Relaxed structures: KYF2I2

Sheets with different numbers of (0001) layers were taken from layered KYF2I2, stacked as in the bulk. Indices refer to the conventional cell of the ordered crystal (R3m). Each sheet stands free in vacuum, and its atoms and in-plane lattice relaxed.

A sheet of KYF2I2 (R3m), 1 layer, unstable to distortion according to a learned potential, relaxed in PBE+D3(BJ):
6
Lattice="4.0761 0 0 -2.0381 3.53 0 0 0 20.7739" pbc="T T F"
I 0 2.353 6.319
Y 0 0 8.436
F 2.038 1.177 8.736
F 0 0 10.496
K 0 2.353 12.157
I 2.038 1.177 14.457

A sheet of KYF2I2 (R3m), 2 layers, relaxed in PBE+D3(BJ):
12
Lattice="4.1291 0 0 -2.0646 3.5759 0 0 0 31.4716" pbc="T T F"
I 0 2.384 6.283
Y 0 0 8.375
F 2.065 1.192 8.669
F 0 0 10.431
K 0 2.384 12.066
I 2.065 1.192 14.278
I 0 0 17.216
Y 2.065 1.192 19.175
F 0 2.384 19.604
F 2.065 1.192 21.229
K 0 0 22.894
I 0 2.384 25.168

A sheet of KYF2I2 (R3m), 3 layers, relaxed in PBE+D3(BJ):
18
Lattice="4.1496 0 0 -2.0748 3.5937 0 0 0 42.1692" pbc="T T F"
I 0 2.396 6.259
Y 0 0 8.342
F 2.075 1.198 8.633
F 0 0 10.395
K 0 2.396 12.035
I 2.075 1.198 14.233
I 0 0 17.167
Y 2.075 1.198 19.114
F 0 2.396 19.541
F 2.075 1.198 21.166
K 0 0 22.818
I 0 2.396 25.016
I 2.075 1.198 27.955
Y 0 2.396 29.903
F 0 0 30.328
F 0 2.396 31.955
K 2.075 1.198 33.619
I 0 0 35.882
